Crystal record: BaPbFe4O8 (Imm2)

The starting structure is that of BaCaGa4O8 (Imm2), with Ga replaced by Fe, and Ca replaced by Pb.

VASP relaxed the atoms and the lattice in PBE+U, with PBE PAW potentials (O, Fe_pv, Ba_sv_GW, Pb_d), a 520 eV cutoff, Gaussian smearing of 0.05 eV, U = 5.3 eV on Fe d and 4×3×2 k-points along the computed cell's own vectors. r2SCAN was run once at that geometry, with no U, from the same starting spins. The spins are collinear and spin–orbit coupling is left out, so no moment has an orbital part. An atom's moment is the part within a sphere round it, so the atoms' moments needn't add up to the cell's. In a test, such moments on V to Ni lay typically 0.2 to 0.4 μB from measured ordered moments. In a test, a search of spin orders like the one below ended with antiparallel spins for three in four known antiferromagnets, and with parallel ones for seven in eight ferromagnets.

Computing times, on virtual CPUs of a shared server
Method | k-points | Work | Runs | Total CPU time
PBE+U (VASP) | 4×3×2 | 1 cell of 28 atoms, relaxed | 9 | 6.5 h
r2SCAN (VASP) | 4×3×2 | 1 cell of 28 atoms, fixed geometry | 1 | 93 min
A total includes any relaxation, mostly from another method's geometry, and further runs for band edges, spin states, other properties or references, whose cells and meshes can differ.

The PBE+U formation energy is against the pure elements, each relaxed by the same method but with no U on Fe. It includes the fitted corrections of Wang et al. (2021) that the Materials Project uses: −0.687 eV for each O and −2.256 eV for each Fe. In a test on known compounds, such values lay typically 0.05 eV per atom from measured enthalpies, and over 0.18 in one case of ten. It doesn't show whether the crystal is stable against other compounds.

The crystal is orthorhombic (Imm2). Its 28-atom cell in fractional coordinates:
a, b, c = 5.331, 8.55, 9.643 Å; α, β, γ = 90°, 90°, 90°
O 0.8899 0.2773 0.8325
O 0.3899 0.2227 0.6675
O 0.9186 0.3081 0.5
O 0.4186 0.1919 0
O 0.3899 0.7773 0.6675
O 0.8899 0.7227 0.8325
O 0.9356 0 0.6618
O 0.9356 0 0.3382
O 0.3899 0.7773 0.3325
O 0.8899 0.7227 0.1675
O 0.4186 0.8081 0
O 0.9186 0.6919 0.5
O 0.8899 0.2773 0.1675
O 0.3899 0.2227 0.3325
O 0.4356 0.5 0.1618
O 0.4356 0.5 0.8382
Fe 0.0357 0.2109 0.3361
Fe 0.0357 0.2109 0.6639
Fe 0.5357 0.2891 0.1639
Fe 0.5357 0.2891 0.8361
Fe 0.5357 0.7109 0.8361
Fe 0.5357 0.7109 0.1639
Fe 0.0357 0.7891 0.6639
Fe 0.0357 0.7891 0.3361
Ba 0.0075 0 0
Ba 0.5075 0.5 0.5
Pb 0.5623 0 0.5
Pb 0.0623 0.5 0

Spin moments in μB, in the same order of atoms:
PBE+U: 0.01 −0.01 0.00 0.00 0.01 −0.01 0.00 0.00 −0.01 0.01 0.00 0.00 −0.01 0.01 0.00 0.00 4.12 −4.12 −4.12 4.12 −4.12 4.12 4.12 −4.12 0.00 0.00 0.00 0.00
r2SCAN: 0.01 −0.01 0.00 0.00 0.01 −0.01 0.00 0.00 −0.01 0.01 0.00 0.00 −0.01 0.01 0.00 0.00 3.84 −3.84 −3.84 3.84 −3.84 3.84 3.84 −3.84 0.00 0.00 0.00 0.00

Net spin moment of the 28-atom cell: PBE+U gives 0.00 μB, r2SCAN gives 0.00 μB
Formation energy: PBE+U gives −1.893 eV/atom
Volume: PBE+U gives 15.70 Å³ per atom

In PBE+U the state given has antiparallel spins that cancel, and a gap at the computed k-points. Its spins started with sizes of 5 μB on Fe. The cell was doubled to hold this order. The crystal was first relaxed from a start with parallel spins, and two other patterns of signs were then tried at that geometry. The lower lay 243 meV per atom of Fe below the first state, so it was relaxed in its turn and is the one given. The first had parallel spins, with a net moment of 40.00 μB for this cell. An order that wasn't tried may lie lower. The relaxation kept the symmetry of the atoms and their starting spins. Any distortions of under 0.02 Å were then averaged out.